Relaxed structures: Ta2Rh5Ni

One point defect at a time was put into Ta2Rh5Ni: Ni vacancy; Rh vacancy (site 3 of 3). The perfect cell has 32 atoms. Its lattice was held, and the atoms relaxed.

Ta2Rh5Ni (Pbam), relaxed in r2SCAN:
{"group": "Pbam", "cell": {"a": 5.412, "b": 10.802, "c": 3.85}, "sites": [["Ni", "2b", 0, 0, 0.5], ["Rh", "2d", 0, 0.5, 0.5], ["Rh", "4g", 0.2369, 0.1213, 0], ["Rh", "4h", 0.0127, 0.7514, 0.5], ["Ta", "4g", 0.2453, 0.3757, 0]]}

Ta2Rh5Ni (Pbam), relaxed in PBEsol:
{"group": "Pbam", "cell": {"a": 5.389, "b": 10.76, "c": 3.831}, "sites": [["Ni", "2b", 0, 0, 0.5], ["Rh", "2d", 0, 0.5, 0.5], ["Rh", "4g", 0.2385, 0.1217, 0], ["Rh", "4h", 0.0108, 0.7511, 0.5], ["Ta", "4g", 0.2463, 0.3759, 0]]}

A neutral Ni vacancy in Ta2Rh5Ni (Pbam), 32-atom cell, relaxed in r2SCAN:
{"group": "C2/m", "cell": {"a": 10.824, "b": 7.7, "c": 10.802, "beta": 90.0}, "sites": [["Ni", "2b", 0, 0.5, 0], ["Ni", "4i", 0.2498, 0.5, 0.5001], ["Rh", "2c", 0, 0, 0.5], ["Rh", "2d", 0, 0.5, 0.5], ["Rh", "4i", 0.0054, 0, 0.7503], ["Rh", "4i", 0.0065, 0.5, 0.7519], ["Rh", "4i", 0.244, 0, 0.2498], ["Rh", "4i", 0.2444, 0.5, 0.2507], ["Rh", "4i", 0.2478, 0.5, 0.9992], ["Rh", "8j", 0.1185, 0.2481, 0.1209], ["Rh", "8j", 0.1315, 0.2503, 0.6215], ["Ta", "8j", 0.1228, 0.2507, 0.3753], ["Ta", "8j", 0.1247, 0.2444, 0.8788]]}

A neutral Ni vacancy in Ta2Rh5Ni (Pbam), 32-atom cell, relaxed in PBEsol:
{"group": "C2/m", "cell": {"a": 10.778, "b": 7.662, "c": 10.76, "beta": 90.0}, "sites": [["Ni", "2b", 0, 0.5, 0], ["Ni", "4i", 0.2498, 0.5, 0.5001], ["Rh", "2c", 0, 0, 0.5], ["Rh", "2d", 0, 0.5, 0.5], ["Rh", "4i", 0.0042, 0, 0.7499], ["Rh", "4i", 0.0054, 0.5, 0.7515], ["Rh", "4i", 0.2452, 0, 0.2493], ["Rh", "4i", 0.2455, 0.5, 0.2504], ["Rh", "4i", 0.2478, 0.5, 0.9992], ["Rh", "8j", 0.1197, 0.2483, 0.1216], ["Rh", "8j", 0.1306, 0.2504, 0.622], ["Ta", "8j", 0.1234, 0.2506, 0.3755], ["Ta", "8j", 0.1242, 0.2445, 0.8788]]}

A neutral Rh vacancy (site 3 of 3) in Ta2Rh5Ni (Pbam), 32-atom cell, relaxed in r2SCAN:
31
Lattice="-5.4122 0 -3.8499 5.4122 0 -3.8499 0 -10.802 0" pbc="T T T"
Ni -0.001 -10.793 -5.775
Rh -0.075 -8.103 -5.775
Rh 2.636 -8.086 -5.775
Ni -2.7 -5.393 -5.775
Rh -0.006 -5.365 -5.775
Ni 2.701 -5.372 -5.775
Rh -2.605 -2.726 -5.775
Ta -1.382 -9.457 -3.855
Rh 1.277 -9.502 -3.858
Ta -4.094 -6.739 -3.858
Rh 3.984 -6.702 -3.85
Rh 1.43 -4.084 -3.863
Ta -1.281 -4.015 -3.906
Ta 1.34 -1.389 -3.911
Rh -1.259 -1.322 -3.88
Rh -4.135 -9.502 -3.842
Ta 4.03 -9.457 -3.845
Rh -1.428 -6.702 -3.85
Ta 1.318 -6.739 -3.842
Rh -3.982 -4.084 -3.837
Ta 4.132 -4.015 -3.793
Ta -4.072 -1.389 -3.789
Rh 4.153 -1.322 -3.819
Rh -0.073 -8.122 -1.925
Rh 2.629 -8.091 -1.925
Rh -0.01 -5.394 -1.925
Rh -2.653 -2.728 -1.925
Rh 0.077 -2.678 -1.925
Rh -2.706 -0.021 -1.925
Ni 0.008 -0.002 -1.925
Rh 2.685 -0.043 -1.925

A neutral Rh vacancy (site 3 of 3) in Ta2Rh5Ni (Pbam), 32-atom cell, relaxed in PBEsol:
31
Lattice="-5.3889 0 -3.8308 5.3889 0 -3.8308 0 -10.76 0" pbc="T T T"
Ni -0.005 -10.748 -5.746
Rh -0.065 -8.069 -5.746
Rh 2.635 -8.059 -5.746
Ni -2.686 -5.371 -5.746
Ni 2.693 -5.35 -5.746
Rh -0.002 -5.347 -5.746
Rh -2.611 -2.709 -5.746
Rh 2.693 -0.02 -5.746
Ta -1.282 -4.001 -3.886
Ta 1.33 -1.382 -3.891
Rh -1.268 -1.32 -3.86
Rh -4.108 -9.461 -3.824
Rh 1.281 -9.461 -3.838
Ta -1.372 -9.422 -3.835
Ta 4.017 -9.422 -3.826
Ta -4.07 -6.712 -3.838
Rh -1.412 -6.681 -3.83
Ta 1.319 -6.712 -3.824
Rh 3.977 -6.681 -3.831
Rh -3.971 -4.065 -3.818
Rh 1.417 -4.065 -3.844
Ta 4.107 -4.001 -3.776
Ta -4.059 -1.382 -3.77
Rh 4.121 -1.32 -3.802
Rh -0.062 -8.086 -1.915
Rh 2.627 -8.063 -1.915
Rh -0.011 -5.374 -1.915
Rh -2.647 -2.717 -1.915
Rh 0.066 -2.672 -1.915
Ni 0.007 -0.003 -1.915
Rh 2.67 -0.042 -1.915
